Relaxed structures: Pd2AgS3

One point defect at a time was put into Pd2AgS3: S vacancy; Pd vacancy (6-fold site). The perfect cell has 36 atoms. Its lattice was held, and the atoms relaxed.

A neutral S vacancy in Pd2AgS3 (P-3m1), 36-atom cell, relaxed in r2SCAN:
35
Lattice="-3.514 6.0865 5.1677 -3.514 -6.0865 5.1677 7.0281 0 5.1677" pbc="T T T"
S -1.764 -1.072 3.909
S 0.08 2.105 3.95
S 1.881 -1.072 3.964
Pd -1.711 -3.081 5.092
Pd -3.455 -0.029 5.118
Pd 0.045 0.013 5.145
Pd -1.662 3.134 5.091
Pd 3.593 -0.027 5.155
S -1.643 -5.088 6.281
S 0.013 -2.143 6.341
S -1.789 1.106 6.286
S -3.411 3.968 6.312
S 1.895 1.044 6.352
S 5.275 1.031 6.368
Ag 3.533 -2.054 7.133
Ag 0.065 4.036 7.154
Ag 0.045 -4.061 8.312
Ag -5.315 -0.994 8.31
Ag -3.472 1.994 8.313
Ag 3.577 1.992 8.331
S 3.559 -4.046 9.048
S -1.78 -1.062 9.089
S 1.882 -1.1 9.099
S 0.048 2.074 9.124
S 1.75 4.956 9.121
Pd -3.556 -0.108 10.243
Pd 1.841 -3.1 10.294
Pd -1.695 -3.047 10.308
Pd -6.942 -0.056 10.325
Pd 0.012 -0.043 10.303
Pd -1.737 3.007 10.307
Pd 1.818 2.99 10.356
S -1.869 0.984 11.47
S 0.137 -2.133 11.559
S 1.893 0.94 11.568

A neutral S vacancy in Pd2AgS3 (P-3m1), 36-atom cell, relaxed in PBEsol:
35
Lattice="-3.4888 6.0428 5.0129 -3.4888 -6.0428 5.0129 6.9776 0 5.0129" pbc="T T T"
S -1.749 -1.068 3.77
S 1.877 -1.058 3.829
S 0.062 2.086 3.81
Pd -1.657 3.126 4.937
Pd -1.696 -3.055 4.952
Pd -3.433 -0.032 4.956
Pd 0.045 0.019 5.001
Pd 3.578 -0.022 5.009
Pd -3.387 5.978 5.029
S -1.619 -5.037 6.147
S -1.79 1.106 6.123
S 0.014 -2.123 6.188
S 5.258 1.021 6.208
S 1.893 1.056 6.186
S -3.394 3.923 6.176
Ag 3.511 -2.047 6.922
Ag 0.07 4.011 6.945
Ag -5.281 -0.994 8.016
Ag 0.057 -4.047 8.062
Ag -3.456 1.968 8.06
Ag 3.55 2 8.079
S 3.55 -4.027 8.76
S 1.875 -1.103 8.786
S -1.785 -1.042 8.773
S 0.043 2.076 8.816
S 1.747 4.918 8.837
Pd -3.552 -0.116 9.929
Pd 1.841 -3.083 9.984
Pd -1.69 -3.015 9.979
Pd 0.002 -0.042 9.972
Pd -1.729 2.988 9.999
Pd 1.802 2.963 10.055
S -1.868 0.973 11.139
S 0.136 -2.129 11.218
S 1.868 0.92 11.229

A neutral Pd vacancy (6-fold site) in Pd2AgS3 (P-3m1), 36-atom cell, relaxed in r2SCAN:
{"group": "R-3", "cell": {"a": 12.173, "c": 15.503}, "sites": [["Ag", "18f", 0.0001, 0.664, 0.5368], ["Pd", "6c", 0, 0, 0.3354], ["Pd", "9e", 0, 0.5, 0], ["Pd", "18f", 0.0038, 0.5005, 0.6684], ["S", "18f", 0.0004, 0.1841, 0.9144], ["S", "18f", 0.0009, 0.1747, 0.5881], ["S", "18f", 0.0013, 0.8278, 0.7422]]}

A neutral Pd vacancy (6-fold site) in Pd2AgS3 (P-3m1), 36-atom cell, relaxed in PBEsol:
{"group": "R-3", "cell": {"a": 12.086, "c": 15.039}, "sites": [["Ag", "18f", 0.0007, 0.6652, 0.5376], ["Pd", "6c", 0, 0, 0.3348], ["Pd", "9e", 0, 0.5, 0], ["Pd", "18f", 0.0038, 0.5001, 0.668], ["S", "18f", 0.0001, 0.8169, 0.088], ["S", "18f", 0.0012, 0.8271, 0.7445], ["S", "18f", 0.0014, 0.175, 0.5867]]}
